Relaxed structures: NbW3Mo8

Films of NbW3Mo8 with (010) faces were cut to different thicknesses. Each has the bulk's composition, and bare surfaces. Indices refer to the conventional cell of the ordered crystal (Cmmm). The in-plane lattice was held at the bulk's, and all atoms relaxed.

NbW3Mo8 (Cmmm), relaxed in r2SCAN+SOC:
{"group": "Cmmm", "cell": {"a": 4.48, "b": 9.485, "c": 8.976}, "sites": [["Mo", "4i", 0, 0.3314, 0], ["Mo", "4l", 0, 0.5, 0.2506], ["Mo", "8n", 0, 0.1673, 0.2523], ["Nb", "2a", 0, 0, 0], ["W", "2d", 0, 0, 0.5], ["W", "4j", 0, 0.3332, 0.5]]}

The (010) surface of NbW3Mo8 (Cmmm), 4.7 Å film, relaxed in r2SCAN:
12
Lattice="8.9722 0 0 0 4.4798 0 0 0 16.1713" pbc="T T F"
W 4.486 0 6.623
Mo 2.519 2.24 6.572
Mo 6.454 2.24 6.572
Mo 0 0 6.698
Mo 2.255 0 8.086
Mo 6.717 0 8.086
Nb 0 2.24 8.086
W 4.486 2.24 8.086
Mo 0 0 9.473
W 4.486 0 9.549
Mo 2.519 2.24 9.599
Mo 6.454 2.24 9.599

The (010) surface of NbW3Mo8 (Cmmm), 4.7 Å film, relaxed in PBEsol:
12
Lattice="8.9046 0 0 0 4.4557 0 0 0 16.1713" pbc="T T F"
W 4.452 0 6.647
Mo 2.402 2.228 6.613
Mo 6.503 2.228 6.613
Mo 0 0 6.671
Mo 2.217 0 8.086
Mo 6.688 0 8.086
Nb 0 2.228 8.086
W 4.452 2.228 8.086
Mo 0 0 9.5
W 4.452 0 9.524
Mo 2.402 2.228 9.558
Mo 6.503 2.228 9.558

The (010) surface of NbW3Mo8 (Cmmm), 4.7 Å film, relaxed in r2SCAN+SOC:
12
Lattice="8.9755 0 0 0 4.4796 0 0 0 16.1713" pbc="T T F"
W 4.488 0 6.62
Mo 2.52 2.24 6.573
Mo 6.456 2.24 6.573
Mo 0 0 6.697
Mo 2.253 0 8.086
Mo 6.722 0 8.086
Nb 0 2.24 8.086
W 4.488 2.24 8.086
Mo 0 0 9.474
W 4.488 0 9.551
Mo 2.52 2.24 9.599
Mo 6.456 2.24 9.599

The (010) surface of NbW3Mo8 (Cmmm), 9.4 Å film, relaxed in r2SCAN:
24
Lattice="8.9722 0 0 0 4.4798 0 0 0 20.8824" pbc="T T F"
Mo 2.677 2.24 6.539
Mo 6.295 2.24 6.539
Mo 0 0 6.64
W 4.486 0 6.594
Mo 2.208 0 8.017
Mo 6.765 0 8.017
Nb 0 2.24 7.954
W 4.486 2.24 8.173
Mo 0 0 9.711
W 4.486 0 9.675
Mo 2.227 2.24 9.677
Mo 6.745 2.24 9.677
Mo 2.227 0 11.205
Mo 6.745 0 11.205
Mo 0 2.24 11.171
W 4.486 2.24 11.207
W 4.486 0 12.71
Nb 0 0 12.928
Mo 2.208 2.24 12.865
Mo 6.765 2.24 12.865
Mo 0 2.24 14.243
Mo 2.677 0 14.343
Mo 6.295 0 14.343
W 4.486 2.24 14.288

The (010) surface of NbW3Mo8 (Cmmm), 9.4 Å film, relaxed in PBEsol:
24
Lattice="8.9046 0 0 0 4.4557 0 0 0 20.8824" pbc="T T F"
W 4.452 0 6.622
Mo 2.611 2.228 6.576
Mo 6.294 2.228 6.576
Mo 0 0 6.666
Mo 2.187 0 8.04
Mo 6.718 0 8.04
Nb 0 2.228 7.977
W 4.452 2.228 8.175
Mo 0 0 9.706
W 4.452 0 9.672
Mo 2.209 2.228 9.677
Mo 6.695 2.228 9.677
Mo 2.209 0 11.205
Mo 6.695 0 11.205
Mo 0 2.228 11.176
W 4.452 2.228 11.211
W 4.452 0 12.707
Mo 2.187 2.228 12.842
Mo 6.718 2.228 12.842
Nb 0 0 12.905
Mo 0 2.228 14.216
Mo 2.611 0 14.306
Mo 6.294 0 14.306
W 4.452 2.228 14.26

The (010) surface of NbW3Mo8 (Cmmm), 9.4 Å film, relaxed in r2SCAN+SOC:
24
Lattice="8.9755 0 0 0 4.4796 0 0 0 20.8824" pbc="T T F"
Mo 2.676 2.24 6.54
Mo 6.299 2.24 6.54
Mo 0 0 6.637
W 4.488 0 6.595
Mo 2.208 0 8.017
Mo 6.767 0 8.017
Nb 0 2.24 7.954
W 4.488 2.24 8.174
Mo 0 0 9.711
W 4.488 0 9.674
Mo 2.228 2.24 9.677
Mo 6.748 2.24 9.677
Mo 2.228 0 11.205
Mo 6.748 0 11.205
Mo 0 2.24 11.172
W 4.488 2.24 11.208
W 4.488 0 12.708
Nb 0 0 12.928
Mo 2.208 2.24 12.866
Mo 6.767 2.24 12.866
Mo 0 2.24 14.245
Mo 2.676 0 14.343
Mo 6.299 0 14.343
W 4.488 2.24 14.287

The (010) surface of NbW3Mo8 (Cmmm), 14.1 Å film, relaxed in r2SCAN:
36
Lattice="8.9722 0 0 0 4.4798 0 0 0 25.5934" pbc="T T F"
Mo 2.675 2.24 6.526
Mo 6.297 2.24 6.526
Mo 0 0 6.619
W 4.486 0 6.593
Nb 0 2.24 7.942
Mo 2.221 0 7.999
Mo 6.751 0 7.999
W 4.486 2.24 8.168
Mo 0 0 9.659
W 4.486 0 9.69
Mo 2.231 2.24 9.651
Mo 6.741 2.24 9.651
Mo 2.25 0 11.205
Mo 6.722 0 11.205
Mo 0 2.24 11.169
W 4.486 2.24 11.241
Nb 0 0 12.797
W 4.486 0 12.797
Mo 2.237 2.24 12.797
Mo 6.736 2.24 12.797
Mo 2.25 0 14.388
Mo 6.722 0 14.388
Mo 0 2.24 14.425
W 4.486 2.24 14.353
Mo 0 0 15.934
W 4.486 0 15.903
Mo 2.231 2.24 15.942
Mo 6.741 2.24 15.942
W 4.486 2.24 17.426
Mo 2.221 0 17.595
Mo 6.751 0 17.595
Nb 0 2.24 17.651
Mo 0 0 18.975
W 4.486 0 19.001
Mo 2.675 2.24 19.067
Mo 6.297 2.24 19.067

The (010) surface of NbW3Mo8 (Cmmm), 14.1 Å film, relaxed in PBEsol:
36
Lattice="8.9046 0 0 0 4.4557 0 0 0 25.5934" pbc="T T F"
W 4.452 0 6.646
Mo 2.587 2.228 6.587
Mo 6.317 2.228 6.587
Mo 0 0 6.664
Mo 2.205 0 8.034
Mo 6.699 0 8.034
Nb 0 2.228 7.98
W 4.452 2.228 8.178
Mo 0 0 9.67
W 4.452 0 9.702
Mo 2.211 2.228 9.67
Mo 6.693 2.228 9.67
Mo 2.231 0 11.218
Mo 6.673 0 11.218
Mo 0 2.228 11.188
W 4.452 2.228 11.25
Nb 0 0 12.797
W 4.452 0 12.797
Mo 2.215 2.228 12.797
Mo 6.69 2.228 12.797
W 4.452 2.228 14.343
Mo 2.231 0 14.375
Mo 6.673 0 14.375
Mo 0 2.228 14.405
Mo 0 0 15.924
W 4.452 0 15.891
Mo 2.211 2.228 15.923
Mo 6.693 2.228 15.923
W 4.452 2.228 17.415
Mo 2.205 0 17.559
Mo 6.699 0 17.559
Nb 0 2.228 17.614
Mo 0 0 18.93
W 4.452 0 18.947
Mo 2.587 2.228 19.007
Mo 6.317 2.228 19.007

The (010) surface of NbW3Mo8 (Cmmm), 14.1 Å film, relaxed in r2SCAN+SOC:
36
Lattice="8.9755 0 0 0 4.4796 0 0 0 25.5934" pbc="T T F"
Mo 2.677 2.24 6.525
Mo 6.298 2.24 6.525
Mo 0 0 6.614
W 4.488 0 6.591
Nb 0 2.24 7.939
Mo 2.22 0 7.998
Mo 6.756 0 7.998
W 4.488 2.24 8.17
Mo 2.233 2.24 9.65
Mo 6.743 2.24 9.65
Mo 0 0 9.658
W 4.488 0 9.689
Mo 2.25 0 11.204
Mo 6.725 0 11.204
Mo 0 2.24 11.168
W 4.488 2.24 11.241
Nb 0 0 12.797
W 4.488 0 12.797
Mo 2.237 2.24 12.797
Mo 6.738 2.24 12.797
Mo 2.25 0 14.389
Mo 6.725 0 14.389
Mo 0 2.24 14.426
W 4.488 2.24 14.353
Mo 0 0 15.935
W 4.488 0 15.905
Mo 2.233 2.24 15.944
Mo 6.743 2.24 15.944
W 4.488 2.24 17.424
Mo 2.22 0 17.595
Mo 6.756 0 17.595
Nb 0 2.24 17.654
Mo 0 0 18.979
W 4.488 0 19.002
Mo 2.677 2.24 19.069
Mo 6.298 2.24 19.069
